Relaxed structures: TiSn2S6

In TiSn2S6, every Sn atom was replaced by Hf, Pt or Pb. Each began in the structure of TiSn2S6, and the atoms and the lattice relaxed within its symmetry.

TiHf2S6 (P-3m1), relaxed in PBE+D3(BJ) (VASP):
{"group": "P-3m1", "cell": {"a": 3.53, "c": 17.021}, "sites": [["Hf", "2c", 0, 0, 0.1701], ["S", "2d", "1/3", "2/3", 0.2574], ["S", "2d", "1/3", "2/3", 0.5797], ["S", "2d", "1/3", "2/3", 0.9172], ["Ti", "1b", 0, 0, 0.5]]}

TiPt2S6 (P-3m1), held on the lattice of TiSn2S6, relaxed in PBE+D3(BJ) (VASP):
{"group": "P-3m1", "cell": {"a": 3.578, "c": 17.163}, "sites": [["Pt", "2c", 0, 0, 0.1556], ["S", "2d", "1/3", "2/3", 0.227], ["S", "2d", "1/3", "2/3", 0.5787], ["S", "2d", "1/3", "2/3", 0.9153], ["Ti", "1b", 0, 0, 0.5]]}
